Relaxed structures: Ba3Sr3GaBiO2

One point defect at a time was put into Ba3Sr3GaBiO2: Sr vacancy (12-fold site); Ba vacancy (14-fold site). The perfect cell has 30 atoms. Its lattice was held, and the atoms relaxed.

Ba3Sr3GaBiO2 (P-4m2), relaxed in PBE:
{"group": "P-4m2", "cell": {"a": 5.324, "c": 10.639}, "sites": [["Ba", "1b", 0.5, 0.5, 0], ["Ba", "2g", 0, 0.5, 0.2315], ["Bi", "1d", 0, 0, 0.5], ["Ga", "1a", 0, 0, 0], ["O", "2f", 0.5, 0.5, 0.2647], ["Sr", "1c", 0.5, 0.5, 0.5], ["Sr", "2g", 0, 0.5, 0.7493]]}

A neutral Sr vacancy (12-fold site) in Ba3Sr3GaBiO2 (P-4m2), 30-atom cell, relaxed in PBE:
29
Lattice="-5.3236 -5.3236 0 0 0 -10.6392 10.6472 -5.3236 0" pbc="T T T"
Ba 2.662 -2.662 -10.633
Ba 2.79 -8.129 -10.462
Ba 7.857 -7.842 -10.462
Ba 3.178 -5.424 -8.158
Ba -3.178 -5.224 -8.158
Sr -0.024 -7.604 -7.988
Sr 0.024 -3.043 -7.988
Ba 7.985 -5.324 -7.94
O 2.385 -7.938 -7.837
O -2.385 -2.71 -7.837
O 2.662 -2.662 -7.848
Sr 7.821 -8.054 -5.405
Sr 2.827 -7.917 -5.405
Bi 0 -5.324 -5.258
Sr 2.662 -2.662 -5.336
Bi 5.366 -5.227 -5.233
Bi -0.042 -0.097 -5.233
O 7.924 -8.023 -2.877
O 2.724 -7.948 -2.877
Sr 7.985 -5.324 -2.768
O 2.662 -2.662 -2.805
Sr -2.738 -5.342 -2.634
Sr 2.738 -5.306 -2.634
Ba 5.324 -7.985 -2.45
Ba 0.08 -7.909 -2.535
Ba -0.08 -2.738 -2.535
Ga 5.409 -5.164 -0.157
Ga -0.085 -0.16 -0.157
Ga 0 -5.324 -0.008

A neutral Ba vacancy (14-fold site) in Ba3Sr3GaBiO2 (P-4m2), 30-atom cell, relaxed in PBE:
29
Lattice="-5.3236 -5.3236 0 0 0 -10.6392 10.6472 -5.3236 0" pbc="T T T"
Ba -2.601 -3.203 -10.362
Ba 2.601 -2.121 -10.362
Ba 7.692 -5.357 -8.223
Ba 2.955 -5.29 -8.223
Sr 5.365 -8.426 -7.948
O 7.935 -7.914 -7.852
Sr -0.041 -7.545 -7.948
Sr 0 -2.662 -7.92
O 2.712 -2.733 -7.852
O 2.662 -7.985 -7.821
Sr -2.663 -2.778 -5.422
Sr 2.663 -2.545 -5.422
Sr 2.662 -7.985 -5.311
Bi 10.542 -5.382 -5.26
Bi 0.105 -5.266 -5.26
Bi 5.324 -5.324 -5.283
O -2.672 -2.762 -2.895
O 2.672 -2.562 -2.895
O 2.662 -7.985 -2.791
Sr -2.662 -5.324 -2.848
Sr 7.948 -5.445 -2.623
Sr 2.7 -5.202 -2.623
Ba 5.328 -8.024 -2.471
Ba -0.004 -7.946 -2.471
Ba 0 -2.662 -2.485
Ga 5.324 -5.324 -0.122
Ba 2.662 -7.985 -0.01
Ga 10.416 -5.364 -0.038
Ga 0.231 -5.283 -0.038
